Relaxed structures: Al4PAs3

In strained Al4PAs3, one P atom in 4 was replaced by C, S or Ge. All runs used one cell of 32 atoms, in which the atoms and the lattice normal to the strained plane relaxed.

Al4PAs3 (Pmm2), under -2.4% of biaxial strain in the (001) plane, relaxed in PBEsol (Quantum ESPRESSO):
{"group": "Pmm2", "cell": {"a": 3.889, "b": 7.78, "c": 5.747}, "sites": [["Al", "1c", 0.5, 0, 0.4957], ["Al", "1d", 0.5, 0.5, 0.5127], ["Al", "2g", 0, 0.2567, 0.9957], ["As", "1a", 0, 0, 0.7504], ["As", "2h", 0.5, 0.2543, 0.2501], ["P", "1b", 0, 0.5, 0.7497]]}

C substituting for P in Al4PAs3 (Pmm2), under -2.4% of biaxial strain in the (001) plane, 1 in 4, relaxed in PBEsol (Quantum ESPRESSO):
{"group": "Fmm2", "cell": {"a": 15.557, "b": 15.56, "c": 11.251}, "sites": [["Al", "8c", 0, 0.1029, 0.2709], ["Al", "8c", 0, 0.1237, 0.7515], ["Al", "8d", 0.1055, 0, 0.4748], ["Al", "8d", 0.1277, 0, 0.9941], ["Al", "16e", 0.1233, 0.2494, 0.0049], ["Al", "16e", 0.2494, 0.1198, 0.7499], ["As", "8b", 0.25, 0.25, 0.3746], ["As", "8c", 0, 0.2451, 0.3719], ["As", "16e", 0.1209, 0.1217, 0.1298], ["As", "16e", 0.1239, 0.1188, 0.62], ["C", "4a", 0, 0, 0.3748], ["P", "4a", 0, 0, 0.8756], ["P", "8d", 0.2446, 0, 0.3777]]}

S substituting for P in Al4PAs3 (Pmm2), under -2.4% of biaxial strain in the (001) plane, 1 in 4, spin-polarized, relaxed in PBEsol (Quantum ESPRESSO):
{"group": "Fmm2", "cell": {"a": 15.557, "b": 15.56, "c": 11.482}, "sites": [["Al", "8c", 0, 0.122, 0.7535], ["Al", "8c", 0, 0.1243, 0.2497], ["Al", "8d", 0.1253, 0, 0.992], ["Al", "8d", 0.1279, 0, 0.4961], ["Al", "16e", 0.1253, 0.2494, 0.002], ["Al", "16e", 0.2495, 0.1219, 0.7525], ["As", "8b", 0.25, 0.25, 0.3748], ["As", "8c", 0, 0.2492, 0.3761], ["As", "16e", 0.1241, 0.1234, 0.6246], ["As", "16e", 0.1256, 0.1218, 0.1254], ["P", "4a", 0, 0, 0.8751], ["P", "8d", 0.2493, 0, 0.374], ["S", "4a", 0, 0, 0.3749]]}

Ge substituting for P in Al4PAs3 (Pmm2), under -2.4% of biaxial strain in the (001) plane, 1 in 4, relaxed in PBEsol (Quantum ESPRESSO):
{"group": "Fmm2", "cell": {"a": 15.557, "b": 15.56, "c": 11.578}, "sites": [["Al", "8c", 0, 0.1209, 0.7518], ["Al", "8c", 0, 0.1231, 0.249], ["Al", "8d", 0.1241, 0, 0.9935], ["Al", "8d", 0.1279, 0, 0.4959], ["Al", "16e", 0.1251, 0.2491, 0.5013], ["Al", "16e", 0.2491, 0.1217, 0.2533], ["As", "8b", 0.25, 0.25, 0.3747], ["As", "8c", 0, 0.2492, 0.8742], ["As", "16e", 0.1256, 0.1237, 0.1232], ["As", "16e", 0.126, 0.1234, 0.6267], ["Ge", "4a", 0, 0, 0.3772], ["P", "4a", 0, 0, 0.8751], ["P", "8d", 0.2483, 0, 0.8754]]}
